Computed properties of GdNi3PdIn (R3m)

This crystal was modelled from GdNi4Au (F-43m) by replacing Au by In, then replacing 25% of the Ni by Pd in an ordered pattern.

Structure relaxed by PBEsol in our DFT code. Also run on that structure: the hybrid HISS (our DFT code). Relaxed separately: the machine-learned potential SevenNet-0.

Computing times, on virtual CPUs of a shared AMD EPYC server
Method | k-points | One run
PBEsol (our DFT code) | 9×9×9 | 1.7 min on 1 CPU
r2SCAN (VASP) | 9×9×9 | not given
HISS (our DFT code) | 7×7×7 | 88 s on 8 CPUs
SevenNet-0 | n/a | under 1 s on 1 CPU
One run is the wall time to compute the 6-atom cell from scratch, at fixed geometry with those k-points, plus any analysis of its bands, orbitals and charges, which differs between methods.

PBEsol: Without U the 4f levels lie too near the Fermi level. HISS: An open 4f shell can settle in one of several states, which need not be the lowest. HISS tends to make a metal's bands too wide and its moments too large, so a GGA is often nearer to measurement. HISS is a doubly range-separated hybrid on PBE, with exact exchange only at middle range. The density of states is a broadened average over interpolated bands, and can be 20% or more from the value at the Fermi level itself. Bulk GdNi3PdIn was computed with parallel spins. At its relaxed geometry under PBEsol, the lower of two antiparallel starts ends within 15 meV per magnetic atom, so the true order is left open.

The crystal is trigonal (R3m). Its primitive cell in POSCAR format:
GdNi3PdIn
1.0
0 3.5074 3.5074
3.6076 -0.1003 3.6076
3.5074 3.5074 0
Pd Ni Gd In
1 3 1 1
Direct
0.3746 0.8762 0.3746
0.3745 0.3798 0.8713
0.3745 0.3798 0.3745
0.8713 0.3798 0.3745
0.9985 0.0045 0.9985
0.7567 0.7298 0.7567

Formation energy (eV/atom): PBEsol gives −0.463, SevenNet-0 gives −0.450
Spin moment per atom (μB): PBEsol gives 1.16, HISS gives 1.56
Volume per atom (Å³): PBEsol gives 15.00, SevenNet-0 gives 15.66
Bulk modulus (GPa): SevenNet-0 gives 119
Density of states within 0.4 eV of E_F (states/eV per atom): PBEsol gives 0.74, HISS gives 0.33

It has no band gap in PBEsol, and the states at the Fermi level are mainly Ni d. It has none in HISS either. r2SCAN-L in the program VASP has no result, as it failed a test of convergence. The hybrid HSE06 in our DFT code has no result, as its electronic state failed the program's own checks.

At 0 K, SevenNet-0 finds no imaginary vibration in a supercell of 48 atoms.